Crystal record: CaSc2Cu3 (P4/mmm)

CaSc2Cu3 was derived from CaSc2Pt3 (P4/mmm) by replacing Pt by Cu.

Method
Structure relaxed by r2SCAN in a DFT program. Relaxed separately: the hybrid HSE06, PBEsol and the machine-learned potential PET-OMat-S.

Computing times, on virtual CPUs of a shared AMD EPYC server
Method | k-points | One run
r2SCAN | 11×11×4 | 46 s on 1 CPU
PBEsol | 11×11×4 | 32 s on 1 CPU
r2SCAN (second run) | 11×11×4 | 26 s on 1 CPU
HSE06 | 9×9×3 | 43 s on 4 CPUs
HSE12s | 9×9×3 | 47 s on 4 CPUs
PET-OMat-S | n/a | under 1 s on 1 CPU
One run is the wall time to compute the 6-atom cell from scratch, at fixed geometry with those k-points, plus any analysis of its bands, orbitals and charges, which differs between methods.

HSE06 tends to make a metal's bands too wide and its moments too large, so a GGA is often nearer to measurement. The density of states is a broadened average over interpolated bands, and can be 20% or more from the value at the Fermi level itself.

Structure
The crystal is tetragonal, P4/mmm (No. 123), with a = 3.317 Å, c = 10.053 Å. Its sites are Ca 1a (0, 0, 0); Sc 2g (0, 0, 0.3403); Cu 1d (1/2, 1/2, 1/2), 2h (1/2, 1/2, 0.2041).

Properties
Property | Method and value
Formation energy (eV/atom) | r2SCAN gives −0.189, HSE06 gives −0.175, PBEsol gives −0.181, PET-OMat-S gives −0.206
Volume per atom (Å³) | r2SCAN gives 18.44, HSE06 gives 19.11, PBEsol gives 17.94, PET-OMat-S gives 18.76
Bulk modulus (GPa) | HSE06 gives 64, PBEsol gives 73, PET-OMat-S gives 65
Density of states at E_F (states/eV per atom) | r2SCAN gives 0.73, HSE06 gives 0.65, PBEsol gives 0.77
Shear modulus (GPa) | PBEsol gives 35, PET-OMat-S gives 31
Debye temperature from elasticity (K) | PBEsol gives 338, PET-OMat-S gives 318
Highest phonon at Γ (cm⁻¹) | r2SCAN gives 230, PBEsol gives 231, PET-OMat-S gives 222

It has no band gap in r2SCAN. It has none in HSE06 or HSE12s either.

Stability
At 0 K, r2SCAN finds no imaginary vibration at the zone centre.